Relaxed structures: Ni2AuIn

Films of Ni2AuIn with (10-10) faces were cut to different thicknesses. Each has the bulk's composition, and bare surfaces. The in-plane lattice was held at the bulk's, and all atoms relaxed.

Ni2AuIn (P6mm), relaxed in PBEsol:
{"group": "P6mm", "cell": {"a": 5.048, "c": 8.623}, "sites": [["Au", "1a", 0, 0, 0.444], ["Au", "2b", "1/3", "2/3", 0.2489], ["In", "1a", 0, 0, 0.0739], ["In", "2b", "1/3", "2/3", 0.7486], ["Ni", "3c", 0, 0.5, 0.4991], ["Ni", "3c", 0, 0.5, 0.9966]]}

The (10-10) surface of Ni2AuIn (P6mm), 5.8 Å film, relaxed in r2SCAN:
16
Lattice="5.1176 0 0 0 8.6101 0 0 0 17.3715" pbc="T T F"
In 2.559 7.778 6.534
Ni 0 4.447 6.599
Au 2.559 4.94 6.573
Ni 0 8.529 6.625
In 0 2.182 7.684
Au 0 6.473 8.03
Ni 1.279 0.113 8.686
Ni 3.838 0.113 8.686
Ni 1.279 4.226 8.686
Ni 3.838 4.226 8.686
Au 2.559 6.473 9.341
In 2.559 2.182 9.687
Ni 2.559 8.529 10.746
Ni 2.559 4.447 10.772
Au 0 4.94 10.799
In 0 7.778 10.837

The (10-10) surface of Ni2AuIn (P6mm), 5.8 Å film, relaxed in PBEsol:
16
Lattice="5.0479 0 0 0 8.6228 0 0 0 17.3715" pbc="T T F"
In 2.524 7.79 6.544
Ni 0 4.446 6.605
Au 2.524 4.995 6.609
Ni 0 8.536 6.627
In 0 2.176 7.678
Au 0 6.475 8.022
Ni 1.262 0.108 8.686
Ni 3.786 0.108 8.686
Ni 1.262 4.219 8.686
Ni 3.786 4.219 8.686
Au 2.524 6.475 9.35
In 2.524 2.176 9.693
Ni 2.524 8.536 10.745
Ni 2.524 4.446 10.767
Au 0 4.995 10.763
In 0 7.79 10.827

The (10-10) surface of Ni2AuIn (P6mm), 10.2 Å film, relaxed in r2SCAN:
28
Lattice="5.1176 0 0 0 8.6101 0 0 0 21.743" pbc="T T F"
In 2.559 7.689 6.528
Ni 0 4.59 6.641
Au 2.559 4.894 6.55
Ni 0 8.391 6.632
In 0 2.19 7.459
Au 0 6.486 8.321
Ni 1.276 0.109 8.633
Ni 3.841 0.109 8.633
Ni 1.269 4.268 8.682
Ni 3.849 4.268 8.682
In 2.559 2.182 9.338
Au 2.559 6.494 9.457
Ni 2.559 0.096 10.871
Au 0 4.139 10.871
Ni 2.559 4.288 10.871
In 0 8.564 10.871
Au 2.559 6.494 12.286
In 2.559 2.182 12.405
Ni 1.276 0.109 13.11
Ni 3.841 0.109 13.11
Ni 1.269 4.268 13.061
Ni 3.849 4.268 13.061
Au 0 6.486 13.422
In 0 2.19 14.284
Ni 0 4.59 15.102
Ni 0 8.391 15.111
Au 2.559 4.894 15.193
In 2.559 7.689 15.215

The (10-10) surface of Ni2AuIn (P6mm), 10.2 Å film, relaxed in PBEsol:
28
Lattice="5.0479 0 0 0 8.6228 0 0 0 21.743" pbc="T T F"
In 2.524 7.733 6.533
Ni 0 4.583 6.646
Au 2.524 4.972 6.597
Ni 0 8.434 6.636
In 0 2.197 7.498
Au 0 6.499 8.275
Ni 1.261 0.107 8.646
Ni 3.787 0.107 8.646
Ni 1.251 4.279 8.693
Ni 3.797 4.279 8.693
In 2.524 2.185 9.365
Au 2.524 6.499 9.465
Ni 2.524 0.085 10.871
Au 0 4.086 10.871
Ni 2.524 4.303 10.871
In 0 8.384 10.871
Au 2.524 6.499 12.278
In 2.524 2.185 12.378
Ni 1.261 0.107 13.097
Ni 3.787 0.107 13.097
Ni 1.251 4.279 13.05
Ni 3.797 4.279 13.05
Au 0 6.499 13.468
In 0 2.197 14.245
Ni 0 4.583 15.097
Au 2.524 4.972 15.146
Ni 0 8.434 15.107
In 2.524 7.733 15.21

The (10-10) surface of Ni2AuIn (P6mm), 14.6 Å film, relaxed in r2SCAN:
40
Lattice="5.1176 0 0 0 8.6101 0 0 0 26.1145" pbc="T T F"
Au 2.559 4.878 6.507
In 2.559 7.672 6.488
Ni 0 4.588 6.616
Ni 0 8.371 6.595
In 0 2.182 7.426
Au 0 6.481 8.31
Ni 1.275 0.108 8.588
Ni 3.842 0.108 8.588
Ni 1.276 4.265 8.651
Ni 3.841 4.265 8.651
In 2.559 2.177 9.297
Au 2.559 6.492 9.437
Ni 2.559 0.071 10.809
Ni 2.559 4.306 10.847
In 0 8.426 10.835
Au 0 4.315 10.855
In 2.559 2.177 12.302
Au 2.559 6.486 12.321
Ni 1.279 0.042 13.057
Ni 3.838 0.042 13.057
Ni 1.279 4.329 13.057
Ni 3.838 4.329 13.057
In 0 2.177 13.812
Au 0 6.486 13.794
Ni 0 0.071 15.305
Ni 0 4.306 15.267
Au 2.559 4.315 15.259
In 2.559 8.426 15.28
Au 0 6.492 16.677
In 0 2.177 16.817
Ni 1.283 0.108 17.527
Ni 3.834 0.108 17.527
Ni 1.283 4.265 17.464
Ni 3.835 4.265 17.464
Au 2.559 6.481 17.805
In 2.559 2.182 18.689
Ni 2.559 4.588 19.498
Ni 2.559 8.371 19.52
Au 0 4.878 19.608
In 0 7.672 19.627

The (10-10) surface of Ni2AuIn (P6mm), 14.6 Å film, relaxed in PBEsol:
40
Lattice="5.0479 0 0 0 8.6228 0 0 0 26.1145" pbc="T T F"
In 2.524 7.685 6.527
Au 2.524 4.922 6.599
Ni 0 8.396 6.622
Ni 0 4.553 6.655
In 0 2.169 7.502
Au 0 6.476 8.278
Ni 1.26 0.087 8.63
Ni 3.788 0.087 8.63
Ni 1.246 4.254 8.71
Ni 3.802 4.254 8.71
In 2.524 2.163 9.35
Au 2.524 6.481 9.475
Ni 2.524 0.051 10.836
Ni 2.524 4.302 10.875
Au 0 4.767 10.885
In 0 8.221 10.854
In 2.524 2.165 12.308
Au 2.524 6.481 12.337
Ni 1.262 0.029 13.057
Ni 3.786 0.029 13.057
Ni 1.262 4.316 13.057
Ni 3.786 4.316 13.057
In 0 2.165 13.807
Au 0 6.481 13.777
Ni 0 4.302 15.24
Au 2.524 4.767 15.23
Ni 0 0.051 15.278
In 2.524 8.221 15.261
Au 0 6.481 16.639
In 0 2.163 16.765
Ni 1.278 4.254 17.404
Ni 3.77 4.254 17.404
Ni 1.264 0.087 17.484
Ni 3.784 0.087 17.484
Au 2.524 6.476 17.836
In 2.524 2.169 18.612
Ni 2.524 4.553 19.459
Au 0 4.922 19.515
Ni 2.524 8.396 19.492
In 0 7.685 19.588
